Computed properties of TiVW2 (F-43m)

TiVW2 was derived from NbVW2 (F-43m) by replacing Nb by Ti.

Structure relaxed by r2SCAN in our DFT code. Relaxed separately: the hybrid HSE06 (our DFT code).

Computing times, on virtual CPUs of a shared AMD EPYC server
Method | k-points | One run
r2SCAN (our DFT code) | 10×10×10 | 23 s on 1 CPU
rSCAN (VASP) | 10×10×10 | not given
HSE06 (our DFT code) | 8×8×8 | 54 s on 2 CPUs
HSEsol (our DFT code) | 8×8×8 | 71 s on 2 CPUs
RPA@r2SCAN (VASP) | n/a | not given
One run is the wall time to compute the 4-atom cell from scratch, at fixed geometry with those k-points, plus any analysis of its bands, orbitals and charges, which differs between methods. The RPA's time for a cell covers about twenty starts of its program, on the primitive cell and several k-meshes, which count as one run.

The plasma energy is the unscreened one, from the bands' slopes on the Fermi surface, which was sampled on a fine grid of its own, and not on the k-mesh. It is not the plasmon's energy, which is shifted by transitions between bands. Among metals that have been measured, Drude fits to optical data mostly come within 10% of such values for simple and noble metals. They are up to about 40% lower for transition metals and their compounds, and lower still for strongly correlated ones. Spin-orbit coupling can matter with W: in tests on metals with 5d elements, it lowered the plasma energy by 5% typically and 17% at most. The resistivity is only the part that phonons cause in a perfect, ordered crystal, by the Boltzmann equation with harmonic phonons and no thermal expansion. In tests, half of 74 compounds measured 1.1 to 2 times r2SCAN's value, or 1.2 to 2.1 times PBEsol's, in part from their defects. A quarter measured more, carbides often several times as much, and a few about a third less than was computed. Spin-orbit coupling is left out, and can matter with W: in tests with Ta, W, Re, Ir and Pt, leaving it out put the resistivity 4 to 36% low. HSE06 tends to make a metal's bands too wide and its moments too large, so a GGA is often nearer to measurement.

The crystal is cubic (F-43m). Its primitive cell in extended XYZ format, in Å:
4
Lattice="0 3.1265 3.1265 3.1265 0 3.1265 3.1265 3.1265 0" pbc="T T T"
V 4.69 4.69 4.69
Ti 0 0 0
W 3.126 3.126 3.126
W 1.563 1.563 1.563

Property | r2SCAN | HSE06
Formation energy (eV/atom) | −0.028 | 0.014
Volume per atom (Å³) | 15.28 | 15.18
Resistivity from phonons at 300 K (mean over directions), in μΩ cm | 13.1 | n/a
Drude plasma energy (mean over directions), in eV | 7.32 | n/a

It has no band gap in r2SCAN, and the states at the Fermi level are mainly V d, Ti d and W d. It has none in HSE06 or HSEsol either.

At 0 K, r2SCAN finds no imaginary vibration in a supercell of 256 atoms. The RPA's numerical error is about 5 meV per atom in a crystal with a clear gap and 15 in one without, or at times three times that, so it doesn't resolve smaller differences. In RPA@r2SCAN (VASP), at the r2SCAN geometry, this crystal's formation energy from the elements is −0.019 eV/atom.